Relaxed structures: Mg4Zn4S7Se

One point defect at a time was put into Mg4Zn4S7Se: Zn vacancy (site 3 of 4); Zn vacancy (site 4 of 4). The perfect cell has 32 atoms. Its lattice was held, and the atoms relaxed.

Mg4Zn4S7Se (Pm), relaxed in r2SCAN+D4:
{"group": "Pm", "cell": {"a": 6.792, "b": 3.915, "c": 12.804, "beta": 90.06}, "sites": [["Mg", "1a", 0.3316, 0, 0.747], ["Mg", "1a", 0.6688, 0, 0.2535], ["Mg", "1b", 0.1646, 0.5, 0.2487], ["Mg", "1b", 0.5023, 0.5, 0.9999], ["S", "1a", 0.0023, 0, 0.3169], ["S", "1a", 0.3342, 0, 0.5563], ["S", "1a", 0.6763, 0, 0.0632], ["S", "1a", 0.9928, 0, 0.8152], ["S", "1b", 0.1584, 0.5, 0.0573], ["S", "1b", 0.4977, 0.5, 0.316], ["S", "1b", 0.5053, 0.5, 0.8105], ["Se", "1b", 0.8333, 0.5, 0.5644], ["Zn", "1a", 0.0085, 0, 0.4983], ["Zn", "1a", 0.9983, 0, 0.9982], ["Zn", "1b", 0.4925, 0.5, 0.4981], ["Zn", "1b", 0.8329, 0.5, 0.7565]]}

A neutral Zn vacancy (site 3 of 4) in Mg4Zn4S7Se (Pm), 32-atom cell, spin-polarized, relaxed in HSE06:
31
Lattice="0 7.8889 0 -6.8388 -3.9445 -0.002 0.0038 -3.9445 12.8828" pbc="T T T"
Mg -3.239 5.917 0.18
S -6.678 -3.559 2.282
S -6.678 -0.386 2.282
S -3.496 1.972 2.429
S -3.046 -1.972 2.659
Zn -1.308 1.972 3.151
Mg -4.454 -0.114 3.285
Mg -4.454 4.059 3.285
Se -1.321 -1.972 5.561
Se -1.259 1.972 5.602
S -4.653 -3.951 5.729
S -4.653 0.007 5.729
Zn -0.051 0.007 6.407
Zn -0.051 3.937 6.407
Zn -3.615 -1.972 6.512
Zn -3.566 1.972 6.485
S -0.05 -0.019 8.766
S -3.438 1.972 8.814
S -0.05 3.963 8.766
S -3.492 -1.972 8.855
Mg -5.715 -5.917 9.621
Mg -2.307 -3.942 9.656
Mg -5.79 -1.972 9.664
Mg -2.307 -0.002 9.656
S -5.553 -5.917 12.049
S -2.162 -3.931 12.1
S -5.75 -1.972 12.128
S -2.162 -0.014 12.1
Zn -6.758 -7.803 12.845
Zn -6.758 -4.03 12.845
Mg -3.399 -1.972 12.87

A neutral Zn vacancy (site 3 of 4) in Mg4Zn4S7Se (Pm), 32-atom cell, spin-polarized, relaxed in PBEsol:
31
Lattice="0 7.8216 0 -6.79 -3.9108 -0.0047 0.0088 -3.9108 12.8023" pbc="T T T"
Zn -6.779 -3.891 0.049
Zn -6.779 -0.02 0.049
Mg -3.384 1.955 0
Mg -3.315 5.866 0.115
S 0.002 0.098 2.356
S -3.367 1.955 2.428
S 0.002 3.813 2.356
S -3.248 -1.955 2.543
Zn -1.145 1.955 3.069
Mg -4.506 -0.029 3.249
Mg -4.506 3.94 3.249
Se -1.19 -1.955 5.456
Se -1.165 1.955 5.548
S -4.547 -3.916 5.704
S -4.547 0.006 5.704
Zn -6.768 -3.933 6.373
Zn -3.458 -1.955 6.412
Zn -6.768 0.022 6.373
Zn -3.462 1.955 6.431
S -3.423 -1.955 8.74
S -0.011 -0.017 8.698
S -3.412 1.955 8.747
S -0.011 3.927 8.698
Mg -5.672 -5.866 9.615
Mg -2.261 -3.91 9.573
Mg -5.701 -1.955 9.592
Mg -2.261 -0.001 9.573
S -2.16 -3.909 12.007
S -2.16 -0.002 12.007
S -5.654 -5.866 12.068
S -5.724 -1.955 12.057

A neutral Zn vacancy (site 3 of 4) in Mg4Zn4S7Se (Pm), 32-atom cell, spin-polarized, relaxed in r2SCAN:
31
Lattice="0 7.8584 0 -6.8151 -3.9292 -0.0033 0.0061 -3.9292 12.8509" pbc="T T T"
Zn -6.775 -3.877 -0.004
Zn -6.775 -0.052 -0.004
Mg -3.284 5.894 0.122
S -6.736 -3.685 2.312
S -6.736 -0.244 2.312
S -3.43 1.965 2.429
S -3.186 -1.965 2.569
Zn -1.234 1.965 3.136
Mg -4.479 -0.06 3.283
Mg -4.479 3.989 3.283
Se -1.239 -1.965 5.549
Se -1.206 1.965 5.588
S -4.596 -3.934 5.727
S -4.596 0.005 5.727
Zn -0.013 -0.004 6.4
Zn -0.013 3.933 6.4
Zn -3.527 -1.965 6.47
Zn -3.512 1.965 6.464
S -0.026 -0.015 8.743
S -0.026 3.944 8.743
S -3.457 -1.965 8.807
S -3.421 1.965 8.788
Mg -5.692 -5.894 9.613
Mg -2.281 -3.926 9.614
Mg -5.744 -1.965 9.634
Mg -2.281 -0.003 9.614
S -5.612 -5.894 12.057
S -2.164 -3.919 12.055
S -5.737 -1.965 12.102
S -2.164 -0.01 12.055
Mg -3.386 -1.965 12.844

A neutral Zn vacancy (site 3 of 4) in Mg4Zn4S7Se (Pm), 32-atom cell, spin-polarized, relaxed in r2SCAN+D4:
31
Lattice="0 7.8301 0 -6.7918 -3.9151 -0.0033 0.0062 -3.9151 12.8035" pbc="T T T"
Zn -6.748 -3.865 0.004
Zn -6.748 -0.05 0.004
Mg -3.262 5.873 0.134
S -6.718 -3.686 2.314
S -6.718 -0.229 2.314
S -3.422 1.958 2.416
S -3.146 -1.958 2.577
Zn -1.23 1.958 3.121
Mg -4.461 -0.063 3.269
Mg -4.461 3.978 3.269
Se -1.24 -1.958 5.497
Se -1.207 1.958 5.567
S -4.583 -3.92 5.704
S -4.583 0.005 5.704
Zn -3.514 -1.958 6.441
Zn -0.019 -0.007 6.369
Zn -3.505 1.958 6.441
Zn -0.019 3.922 6.369
S -0.029 -0.019 8.706
S -0.029 3.934 8.706
S -3.446 -1.958 8.772
S -3.413 1.958 8.758
Mg -5.675 -5.873 9.587
Mg -2.275 -3.912 9.58
Mg -5.728 -1.958 9.591
Mg -2.275 -0.003 9.58
S -5.584 -5.873 12.025
S -2.153 -3.905 12.012
S -2.153 -0.01 12.012
S -5.716 -1.958 12.052
Mg -3.375 -1.958 12.793

A neutral Zn vacancy (site 4 of 4) in Mg4Zn4S7Se (Pm), 32-atom cell, spin-polarized, relaxed in HSE06:
31
Lattice="0 7.8889 0 -6.8388 -3.9445 -0.002 0.0038 -3.9445 12.8828" pbc="T T T"
Mg -3.398 5.917 0.028
S -0.043 0.011 2.345
S -0.043 3.934 2.345
S -3.362 1.972 2.386
S -3.383 -1.972 2.5
Zn -1.136 1.972 3.099
Zn -1.105 5.917 3.073
Mg -4.58 0.04 3.201
Mg -4.58 3.904 3.201
S -4.719 -4.221 5.641
Se -0.876 -1.972 5.557
S -4.719 0.276 5.641
Se -1.148 1.972 5.613
Zn -6.808 -3.871 6.598
Zn -6.808 -0.073 6.598
Zn -3.415 1.972 6.592
S -3.428 -1.972 8.732
S -6.834 -3.929 8.885
S -6.834 -0.015 8.885
S -3.408 1.972 8.887
Mg -2.314 -3.866 9.626
Mg -2.314 -0.078 9.626
Mg -5.7 -5.917 9.679
Mg -5.61 -1.972 9.673
S -5.73 -5.917 12.141
S -2.221 -3.958 12.082
S -5.742 -1.972 12.141
S -2.221 0.014 12.082
Mg -3.391 -1.972 12.827
Zn -0.008 -3.944 12.856
Zn -0.008 -0.001 12.856

A neutral Zn vacancy (site 4 of 4) in Mg4Zn4S7Se (Pm), 32-atom cell, spin-polarized, relaxed in PBEsol (doubtful):
31
Lattice="0 7.8216 0 -6.79 -3.9108 -0.0047 0.0088 -3.9108 12.8023" pbc="T T T"
Zn -0.015 -0.002 0.017
Zn -0.015 3.913 0.017
Mg -3.368 5.866 0.004
S -3.336 -1.955 2.443
S -0.051 0.003 2.365
S -3.333 1.955 2.401
S -0.051 3.907 2.365
Zn -1.131 1.955 3.11
Zn -1.114 5.866 3.124
Mg -4.529 0.016 3.249
Mg -4.529 3.895 3.249
Se -1.09 -1.955 5.573
Se -1.146 1.955 5.589
S -4.551 -3.974 5.68
S -4.551 0.063 5.68
Zn -6.689 -3.911 6.463
Zn -6.689 0 6.463
Zn -3.503 1.955 6.461
S -3.417 -1.955 8.64
S -6.783 -3.904 8.75
S -6.783 -0.006 8.75
S -3.403 1.955 8.766
Mg -2.288 -3.85 9.53
Mg -2.288 -0.061 9.53
Mg -5.668 -5.866 9.622
Mg -5.6 -1.955 9.599
S -2.173 -3.917 11.984
S -2.173 0.006 11.984
S -5.71 -5.866 12.087
S -5.716 -1.955 12.077
Mg -3.361 -1.955 12.765

A neutral Zn vacancy (site 4 of 4) in Mg4Zn4S7Se (Pm), 32-atom cell, spin-polarized, relaxed in r2SCAN:
31
Lattice="0 7.8584 0 -6.8151 -3.9292 -0.0033 0.0061 -3.9292 12.8509" pbc="T T T"
Mg -3.382 5.894 0.017
S -0.043 0.009 2.35
S -0.043 3.92 2.35
S -3.353 1.965 2.407
S -3.356 -1.965 2.477
Zn -1.133 1.965 3.105
Zn -1.103 5.894 3.085
Mg -4.555 0.022 3.231
Mg -4.555 3.907 3.231
Se -0.917 -1.965 5.557
Se -1.153 1.965 5.602
S -4.644 -4.103 5.675
S -4.644 0.174 5.675
Zn -6.757 -3.864 6.544
Zn -6.757 -0.065 6.544
Zn -3.448 1.965 6.539
S -3.427 -1.965 8.683
S 0.001 0.01 8.834
S -3.41 1.965 8.837
S 0.001 3.919 8.834
Mg -2.303 -3.866 9.578
Mg -5.618 -1.965 9.634
Mg -2.303 -0.063 9.578
Mg -5.689 -5.894 9.656
S -2.204 -3.934 12.037
S -2.204 0.005 12.037
S -5.719 -5.894 12.118
S -5.728 -1.965 12.108
Zn -0.009 -3.929 12.84
Mg -3.381 -1.965 12.82
Zn -0.009 0 12.84

A neutral Zn vacancy (site 4 of 4) in Mg4Zn4S7Se (Pm), 32-atom cell, spin-polarized, relaxed in r2SCAN+D4:
31
Lattice="0 7.8301 0 -6.7918 -3.9151 -0.0033 0.0062 -3.9151 12.8035" pbc="T T T"
Mg -3.371 5.873 0.011
S -0.045 0.007 2.344
S -0.045 3.908 2.344
S -3.345 1.958 2.404
S -3.349 -1.958 2.462
Zn -1.129 1.958 3.097
Zn -1.107 5.873 3.083
Mg -4.542 0.019 3.226
Mg -4.542 3.896 3.226
Se -0.942 -1.958 5.55
Se -1.147 1.958 5.582
S -4.617 -4.074 5.663
S -4.617 0.159 5.663
Zn -6.73 -3.855 6.517
Zn -6.73 -0.06 6.517
Zn -3.436 1.958 6.513
S -3.411 -1.958 8.617
S -6.787 -3.905 8.799
S -6.787 -0.01 8.799
S -3.397 1.958 8.807
Mg -2.292 -3.85 9.535
Mg -2.292 -0.065 9.535
Mg -5.667 -5.873 9.623
Mg -5.591 -1.958 9.592
S -2.199 -3.916 11.988
S -2.199 0.001 11.988
S -5.7 -5.873 12.076
S -5.706 -1.958 12.059
Zn -0.01 -3.916 12.793
Mg -3.372 -1.958 12.781
Zn -0.01 0.001 12.793
